Relaxed structures: Cu2CdGeS2Te2

Biaxial strain was applied to Cu2CdGeS2Te2 in the (100) plane. Positive strain is tensile. Indices refer to the conventional cell of the ordered crystal (Ama2). The atoms and the rest of the lattice relaxed, so that the only stress is the imposed one.

Cu2CdGeS2Te2 (Ama2), +0.8% biaxial strain in the (100) plane, relaxed in r2SCAN (VASP):
{"group": "Ama2", "cell": {"a": 7.979, "b": 8.382, "c": 11.611}, "sites": [["Cd", "4a", 0, 0, 0.2579], ["Cu", "4a", 0, 0, 0.7448], ["Cu", "4b", 0.25, 0.2641, 0.9551], ["Ge", "4b", 0.25, 0.2502, 0.4718], ["S", "8c", 0.01, 0.2704, 0.3576], ["Te", "4b", 0.25, 0.0153, 0.0888], ["Te", "4b", 0.25, 0.497, 0.1022]]}

Cu2CdGeS2Te2 (Ama2), +0.8% biaxial strain in the (100) plane, relaxed in PBEsol (VASP):
{"group": "Ama2", "cell": {"a": 7.865, "b": 8.308, "c": 11.589}, "sites": [["Cd", "4a", 0, 0, 0.7572], ["Cu", "4a", 0, 0, 0.2466], ["Cu", "4b", 0.25, 0.2343, 0.9536], ["Ge", "4b", 0.25, 0.2501, 0.4724], ["S", "8c", 0.0052, 0.2296, 0.3568], ["Te", "4b", 0.25, 0.0075, 0.104], ["Te", "4b", 0.25, 0.481, 0.0884]]}

Cu2CdGeS2Te2 (Ama2), +1.6% biaxial strain in the (100) plane, relaxed in r2SCAN (VASP):
{"group": "Ama2", "cell": {"a": 7.932, "b": 8.448, "c": 11.703}, "sites": [["Cd", "4a", 0, 0, 0.7581], ["Cu", "4a", 0, 0, 0.2457], ["Cu", "4b", 0.25, 0.2356, 0.9553], ["Ge", "4b", 0.25, 0.2497, 0.4722], ["S", "8c", 0.0095, 0.2301, 0.3573], ["Te", "4b", 0.25, 0.0027, 0.1017], ["Te", "4b", 0.25, 0.4849, 0.0882]]}

Cu2CdGeS2Te2 (Ama2), +1.6% biaxial strain in the (100) plane, relaxed in PBEsol (VASP):
{"group": "Ama2", "cell": {"a": 7.81, "b": 8.374, "c": 11.681}, "sites": [["Cd", "4a", 0, 0, 0.7576], ["Cu", "4a", 0, 0, 0.2475], ["Cu", "4b", 0.25, 0.2348, 0.9543], ["Ge", "4b", 0.25, 0.2498, 0.4727], ["S", "8c", 0.0047, 0.2299, 0.3563], ["Te", "4b", 0.25, 0.0079, 0.1034], ["Te", "4b", 0.25, 0.4811, 0.0879]]}

Cu2CdGeS2Te2 (Ama2), +2.4% biaxial strain in the (100) plane, relaxed in r2SCAN (VASP):
{"group": "Ama2", "cell": {"a": 7.885, "b": 8.515, "c": 11.795}, "sites": [["Cd", "4a", 0, 0, 0.7578], ["Cu", "4a", 0, 0, 0.2468], ["Cu", "4b", 0.25, 0.2353, 0.9557], ["Ge", "4b", 0.25, 0.2497, 0.4726], ["S", "8c", 0.009, 0.2309, 0.3571], ["Te", "4b", 0.25, 0.0028, 0.1015], ["Te", "4b", 0.25, 0.4851, 0.0874]]}

Cu2CdGeS2Te2 (Ama2), +2.4% biaxial strain in the (100) plane, relaxed in PBEsol (VASP):
{"group": "Ama2", "cell": {"a": 7.751, "b": 8.44, "c": 11.773}, "sites": [["Cd", "4a", 0, 0, 0.7582], ["Cu", "4a", 0, 0, 0.2481], ["Cu", "4b", 0.25, 0.2353, 0.9547], ["Ge", "4b", 0.25, 0.249, 0.4732], ["S", "8c", 0.0043, 0.2301, 0.3558], ["Te", "4b", 0.25, 0.0089, 0.1027], ["Te", "4b", 0.25, 0.4806, 0.0876]]}

Cu2CdGeS2Te2 (Ama2), +2.4% biaxial strain in the (100) plane, other dimensions held, relaxed in r2SCAN (VASP):
{"group": "Ama2", "cell": {"a": 8.031, "b": 8.515, "c": 11.795}, "sites": [["Cd", "4a", 0, 0, 0.7562], ["Cu", "4a", 0, 0, 0.2457], ["Cu", "4b", 0.25, 0.2364, 0.957], ["Ge", "4b", 0.25, 0.251, 0.4714], ["S", "8c", 0.0099, 0.2314, 0.3577], ["Te", "4b", 0.25, 0.0027, 0.1024], ["Te", "4b", 0.25, 0.4869, 0.0877]]}

Cu2CdGeS2Te2 (Ama2), +2.4% biaxial strain in the (100) plane, other dimensions held, relaxed in PBEsol (VASP):
{"group": "Ama2", "cell": {"a": 7.922, "b": 8.44, "c": 11.773}, "sites": [["Cd", "4a", 0, 0, 0.7559], ["Cu", "4a", 0, 0, 0.2474], ["Cu", "4b", 0.25, 0.2366, 0.9554], ["Ge", "4b", 0.25, 0.2515, 0.4718], ["S", "8c", 0.0044, 0.2309, 0.3568], ["Te", "4b", 0.25, 0.0087, 0.1042], ["Te", "4b", 0.25, 0.4836, 0.0876]]}
